Computed properties of TaSn2ReS8 (P2/m)

TaSn2ReS8 was modelled from TaMo2ReS8 (P2/m; itself made from MoS2 by substitution) by replacing Mo by Sn.

How was it computed?
Structure relaxed by r2SCAN+D3(BJ) in the program VASP. Also run on that structure: LDA (GPAW). Relaxed separately: rev-vdW-DF2 (VASP).

Computing times, on virtual CPUs of a shared Intel Xeon server
Method | k-points | One run
r2SCAN+D3(BJ) (VASP) | 6×10×3 | not given
r2SCAN+D3(BJ) (GPAW) | 6×10×3 | 5.6 min on 8 CPUs
rev-vdW-DF2 (VASP) | 6×10×3 | not given
LDA (GPAW) | 6×10×3 | 4.3 min on 4 CPUs
r2SCAN (VASP) | 6×10×3 | not given
One run is the wall time to compute the 12-atom cell from scratch, at fixed geometry with those k-points, plus any analysis of its bands, orbitals and charges, which differs between methods.

The cell's proportions changed by 22% as it relaxed. A machine-learned potential finds that this structure, once disturbed, distorts and gains at least 29 meV per atom. The formation energy's elemental references include the S8 molecule. The density of states is a broadened average over interpolated bands, and can be 20% or more from the value at the Fermi level itself.

Where are the atoms?
The crystal is monoclinic, P2/m (No. 10), with a = 6.440 Å, b = 3.462 Å, c = 11.795 Å, β = 99.8°. Its sites are S 2m (0.168, 0, 0.3810), 2m (0.349, 0, 0.1236), 2n (0.120, 1/2, 0.8761), 2n (0.379, 1/2, 0.6182); Sn 1f (0, 1/2, 1/2), 1e (1/2, 1/2, 0); Ta 1a (0, 0, 0); Re 1g (1/2, 0, 1/2).

What does the calculation predict?
Property | Method and value
Formation energy (eV/atom) | r2SCAN+D3(BJ) gives −0.627, rev-vdW-DF2 gives −0.587
Volume per atom (Å³) | r2SCAN+D3(BJ) gives 21.60, rev-vdW-DF2 gives 21.69
Density of states within 0.4 eV of E_F (states/eV per atom) | r2SCAN+D3(BJ) gives 0.48, rev-vdW-DF2 gives 0.52, LDA gives 0.52

It has no band gap in r2SCAN+D3(BJ), and the states at the Fermi level are mainly Re d and S p.